Computed properties of Ta2IrGe2 (P4/mbm)

This crystal was derived from Ti2IrGe2 (P4/mbm) by replacing Ti by Ta.

We optimised the atoms and lattice with plane-wave r2SCAN in VASP, keeping the symmetry. We then ran MS0 (VASP) on the result. For comparison we relaxed it with PBEsol (VASP) and the machine-learned potential MACE-MPA-0.

Computing times, on virtual CPUs of a shared AMD EPYC server
Method | k-points | One run
r2SCAN (VASP) | 5×5×9 | not given
r2SCAN (GPAW) | 5×5×9 | 84 s on 8 CPUs
PBEsol (VASP) | 5×5×9 | not given
SCAN (VASP) | 5×5×9 | not given
MS0 (VASP) | 5×5×9 | not given
MACE-MPA-0 | n/a | under 1 s on 1 CPU
One run is the wall time to compute the 10-atom cell from scratch, at fixed geometry with those k-points, plus any analysis of its bands, orbitals and charges, which differs between methods.

MS0 is the first meta-GGA “made simple”. The density of states is a broadened average over interpolated bands, and can be 20% or more from the value at the Fermi level itself.

data_Ta2IrGe2
_symmetry_space_group_name_H-M 'P4/mbm'
_symmetry_Int_Tables_number 127
_cell_length_a 6.215
_cell_length_b 6.215
_cell_length_c 4.15
_cell_angle_alpha 90
_cell_angle_beta 90
_cell_angle_gamma 90
loop_
_atom_site_label
_atom_site_fract_x
_atom_site_fract_y
_atom_site_fract_z
Ta1 0.3388 0.1612 0
Ge1 0.1381 0.3619 0.5
Ir1 0 0 0.5

At 0 K, MACE-MPA-0 finds it unstable, with imaginary vibration in a supercell of 80 atoms (down to 46i cm⁻¹).

Method | Formation energy (eV/atom) | Volume per atom (Å³) | Bulk modulus (GPa) | Density of states at E_F (states/eV per atom)
r2SCAN | −0.217 | 16.03 | n/a | 0.73
PBEsol | −0.237 | 15.80 | n/a | 0.79
MACE-MPA-0 | −0.174 | 16.21 | 188 | n/a
MS0 | n/a | n/a | n/a | 0.79

It has no band gap in r2SCAN, and the states at the Fermi level are mainly Ta d and Ir d.